Crystal record: AgSbV2O6 (R3)

AgSbV2O6 was derived from AgSbTi2O6 (R3; itself made from CdTiO3 by substitution) by replacing Ti by V.

VASP relaxed the cell in PBE, with PBE PAW potentials (O, V_sv, Ag, Sb), a 520 eV cutoff, Gaussian smearing of 0.1 eV. That geometry also served for TPSS (VASP). A copy was also relaxed with the machine-learned potential CHGNet 0.3.0.

Computing times, on virtual CPUs of a shared server
Method | k-points | One run
PBE (VASP) | 8×8×8 | 3.6 min on 8 CPUs
TPSS (VASP) | 8×8×8 | 13 min on 12 CPUs
CHGNet 0.3.0 | n/a | under 1 s on 1 CPU
One run is the wall time to compute the 10-atom cell from scratch, at fixed geometry with those k-points, plus any analysis of its bands, orbitals and charges, which differs between methods.

A machine-learned potential finds that this structure, once disturbed, distorts and gains at least 8 meV per atom. PBE often misses the gap of magnetic compounds like this one. The density of states is a broadened average over interpolated bands, and can be 20% or more from the value at the Fermi level itself. The spins were started parallel, and another order may lie lower.

Trigonal, R3 (No. 146, hexagonal axes), with a = 5.138 Å, c = 17.360 Å
O 9b (0.3339, 0.2861, 0.2238), 9b (0.3385, 0.0195, 0.1009)
V 3a (0, 0, 0.1661), 3a (0, 0, 0.8431)
Ag 3a (0, 0, 0.6367)
Sb 3a (0, 0, 0.3801)

Property | Method and value
Formation energy (eV/atom) | PBE gives −1.711
Spin moment per atom (μB) | PBE gives 0.20, TPSS gives 0.20
Volume per atom (Å³) | PBE gives 13.23, CHGNet 0.3.0 gives 13.43
Density of states at E_F (states/eV per atom) | PBE gives 0.64, TPSS gives 0.56

It has no band gap in PBE, and the states at the Fermi level are mainly V d.

At 0 K, CHGNet 0.3.0 finds it unstable, with imaginary vibration at the zone centre (down to 177i cm⁻¹).